Relaxed structures: Al2PbGeI2

In a sheet of Al2PbGeI2, every Al atom was replaced by Cr, Fe, Ga or In. Each began in the structure of Al2PbGeI2, and the atoms and the in-plane lattice relaxed within its symmetry.

A sheet of Al2PbGeI2, relaxed in PBE (VASP):
6
Lattice="-4.088 0 0 2.044 -3.5404 0 0 0 21.5445" pbc="T T F"
I 0 -2.36 6.487
Al 0 0 8.328
Ge -2.044 -1.18 9.574
Pb 0 -2.36 11.332
Al 0 0 13.292
I -2.044 -1.18 15.074

A sheet of Cr2PbGeI2, spin-polarized, relaxed in PBE (VASP):
6
Lattice="-4.1082 0 0 2.0541 -3.5578 0 0 0 21.3625" pbc="T T F"
I 0 -2.372 6.714
Cr 0 0 8.326
Ge -2.054 -1.186 9.522
Pb 0 -2.372 11.237
Cr 0 0 13.1
I -2.054 -1.186 14.614

A sheet of Fe2PbGeI2, spin-polarized, unstable to distortion according to a learned potential, relaxed in PBE (VASP):
6
Lattice="-3.7124 0 0 1.8562 -3.2151 0 0 0 21.3242" pbc="T T F"
I 0 -2.143 6.156
Fe 0 0 7.793
Ge -1.856 -1.072 9.179
Pb 0 -2.143 11.595
Fe 0 0 13.552
I -1.856 -1.072 15.125

A sheet of Ga2PbGeI2, relaxed in PBE (VASP):
6
Lattice="-4.1108 0 0 2.0554 -3.56 0 0 0 21.4966" pbc="T T F"
I 0 -2.373 6.263
Ga 0 0 8.135
Ge -2.055 -1.187 9.551
Pb 0 -2.373 11.258
Ga 0 0 13.452
I -2.055 -1.187 15.248

A sheet of In2PbGeI2, relaxed in PBE (VASP):
6
Lattice="-4.2909 0 0 2.1455 -3.716 0 0 0 22.1095" pbc="T T F"
I 0 -2.477 6.346
In 0 0 8.327
Ge -2.145 -1.239 9.983
Pb 0 -2.477 11.476
In 0 0 13.811
I -2.145 -1.239 15.76

A sheet of Fe2PbGeI2, held on the lattice of Al2PbGeI2, spin-polarized, relaxed in PBE (VASP):
6
Lattice="-4.0846 0 0 2.0423 -3.5373 0 0 0 21.5445" pbc="T T F"
I 0 -2.358 7.043
Fe 0 0 8.796
Ge -2.042 -1.179 9.39
Pb 0 -2.358 11.331
Fe 0 0 13.105
I -2.042 -1.179 14.423
